Computed properties of GeSbCl (P3m1)

This crystal was derived from SnAsBr (P3m1; itself made from SnS2 by substitution) by replacing Br by Cl, then replacing As by Sb, then replacing Sn by Ge.

How was it computed?
Structure relaxed by PBEsol in our DFT code. Relaxed separately: the machine-learned potential PET-OMAD-S.

Computing times, on virtual CPUs of a shared Intel Xeon (Granite Rapids) server
Method | k-points | One run
PBEsol (our DFT code) | 10×10×7 | 40 s on 1 CPU
HSE06 (VASP) | 6×6×4 | not given
PET-OMAD-S | n/a | under 1 s on 1 CPU
One run is the wall time to compute the 3-atom cell from scratch, at fixed geometry with those k-points, plus any analysis of its bands, orbitals and charges, which differs between methods.

A machine-learned potential finds that this structure, once disturbed, distorts and gains at least 263 meV per atom. The density of states is a broadened average over interpolated bands, and can be 20% or more from the value at the Fermi level itself. PBEsol: This metal's shear constants change too much with the k-mesh or smearing to give. The Fermi velocity is from interpolated bands, which at times puts it 10 to 20% too low.

What does the calculation predict?
Property | PBEsol | PET-OMAD-S
Formation energy (eV/atom) | −0.064 | −0.060
Volume per atom (Å³) | 25.73 | 25.01
Density of states at E_F (states/eV per atom) | 0.32 | n/a
Highest phonon at Γ (cm⁻¹) | 209 | 161
Mean Fermi velocity (10⁵ m/s) | 4.5 | n/a

It has no band gap in PBEsol, and the states at the Fermi level are mainly Sb p, Cl p and Ge p. Local-orbital PBE in the program CP2K disagrees on the volume per atom, giving 27.74 Å³.

What is known of its stability?
At 0 K, PBEsol finds it unstable against strain.

Where are the atoms?
The crystal is trigonal (P3m1). Its primitive cell in extended XYZ format, in Å:
3
Lattice="4.0836 0 0 -2.0418 3.5365 0 0 0 5.3459" pbc="T T T"
Sb 0 2.358 1.436
Cl 2.042 1.179 3.657
Ge 0 0 0.253